Crystal record: MnFe2Ge2 (Pmma)

The starting structure is a calculated one from the Alexandria database (agm005842432).

The geometry is from PBEsol (our DFT code, 420 eV cutoff) under symmetry constraints. Single-point runs followed with r2SCAN (VASP). Values from the hybrid HSE06 (our DFT code) and the machine-learned potential SevenNet-l3i5 follow a separate relaxation.

Computing times, on virtual CPUs of a shared AMD EPYC server
Method | k-points | One run
PBEsol (our DFT code) | 7×9×5 | 76 s on 1 CPU
r2SCAN (VASP) | 7×9×5 | not given
mTASK (VASP) | 7×9×5 | not given
HISS (our DFT code) | 7×9×5 | 86 s on 16 CPUs
HSE06 (our DFT code) | 7×9×5 | 85 s on 16 CPUs
SevenNet-l3i5 | n/a | under 1 s on 1 CPU
PBEsol+DMFT (w2dynamics) | 10×8×6 | not given
One run is the wall time to compute the 10-atom cell from scratch, at fixed geometry with those k-points, plus any analysis of its bands, orbitals and charges, which differs between methods. DMFT's k-points and times are for primitive cells, which can have fewer atoms, and one run covers its bands and all the iterations of its loop.

The formation energy's elemental references include antiferromagnetic fcc Mn. HSE06 tends to make a metal's bands too wide and its moments too large, so a GGA is often nearer to measurement. The density of states is a broadened average over interpolated bands, and can be 20% or more from the value at the Fermi level itself. Bulk MnFe2Ge2 was computed with parallel spins. At its relaxed geometry under PBEsol, the lower of two antiparallel starts ends within 15 meV per magnetic atom, so the true order is left open.

The crystal is orthorhombic, Pmma (No. 51), with a = 4.941 Å, b = 3.839 Å, c = 6.711 Å. Its sites are Mn 2a (0, 0, 0); Fe 2d (0, 1/2, 1/2), 2f (3/4, 1/2, 0.166); Ge 2e (1/4, 0, 0.626), 2f (1/4, 1/2, 0.190).

At 0 K, SevenNet-l3i5 finds no imaginary vibration in a supercell of 80 atoms.

Property | Method and value
Formation energy (eV/atom) | PBEsol gives −0.156, SevenNet-l3i5 gives −0.164
Spin moment per atom (μB) | PBEsol gives 0.99, HSE06 gives 1.93, r2SCAN gives 1.32
Volume per atom (Å³) | PBEsol gives 12.73, SevenNet-l3i5 gives 13.25
Bulk modulus (GPa) | SevenNet-l3i5 gives 120
Density of states within 0.4 eV of E_F (states/eV per atom) | PBEsol gives 0.91, HSE06 gives 0.33, r2SCAN gives 0.63

It has no band gap in PBEsol, and the states at the Fermi level are mainly Fe d. It has none in HISS or HSE06 either. Local-orbital LDA in the program CP2K has no result, as it didn't converge within the allowed steps. Dynamical mean-field theory (PBEsol+DMFT in w2dynamics; U = 6.6 eV and J = 0.82 eV on Fe d; U = 6 eV and J = 0.76 eV on Mn d) describes the paramagnet at 600 K. Such results depend on U and J. The paramagnet is a bad metal, in which d electrons of Mn scatter too strongly to form quasiparticles, so it has no mass enhancement. It has unscreened d moments of up to 2.8 μB.